Monoclinic Sn3PbSi4C5Ge3 from first principles

This crystal was modelled from Sn4Si4C5Ge3 (Pm; itself made from SiC by substitution) by replacing 25% of the Sn by Pb in an ordered pattern.

Method
Structure relaxed by r2SCAN in our DFT code. Relaxed separately: the machine-learned potential MACE-MPA-0.

Computing times, on virtual CPUs of a shared Intel Xeon (Granite Rapids) server
Method | k-points | One run
r2SCAN (our DFT code) | 5×9×3 | 3.7 min on 2 CPUs
r2SCAN (VASP) | 5×9×3 | not given
MACE-MPA-0 | n/a | under 1 s on 1 CPU
One run is the wall time to compute the 16-atom cell from scratch, at fixed geometry with those k-points, plus any analysis of its bands, orbitals and charges, which differs between methods.

The formation energy's elemental references include diamond-cubic C. The density of states is a broadened average over interpolated bands, and can be 20% or more from the value at the Fermi level itself.

Structure
The crystal is monoclinic (Pm). Its primitive cell in POSCAR format:
Sn3PbSi4C5Ge3
1.0
0 0.0141 6.4599
3.5054 0 0
0 12.2549 0.0508
C Si Ge Pb Sn
5 4 3 1 3
Direct
0.376 0.5 0.4319
0.3349 0.5 0.9162
0.2039 0 0.7133
0.7799 0 0.4297
0.843 0 0.9294
0.3399 0.5 0.2819
0.3176 0.5 0.7605
0.8205 0 0.277
0.6541 0.5 0.4723
0.1538 0 0.2042
0.6534 0.5 0.1913
0.6402 0.5 0.6656
0.1735 0 0.5073
0.1701 0 0.9862
0.8758 0 0.7536
0.6634 0.5 0.9794

Properties
Method | Formation energy (eV/atom) | Volume per atom (Å³) | Bulk modulus (GPa) | Density of states within 0.4 eV of E_F (states/eV per atom)
r2SCAN | 0.497 | 17.34 | n/a | 0.17
MACE-MPA-0 | 0.463 | 17.46 | 89 | n/a

It has no band gap in r2SCAN.

Stability
At 0 K, MACE-MPA-0 finds no imaginary vibration in a supercell of 32 atoms. In r2SCAN it is unstable against its elements.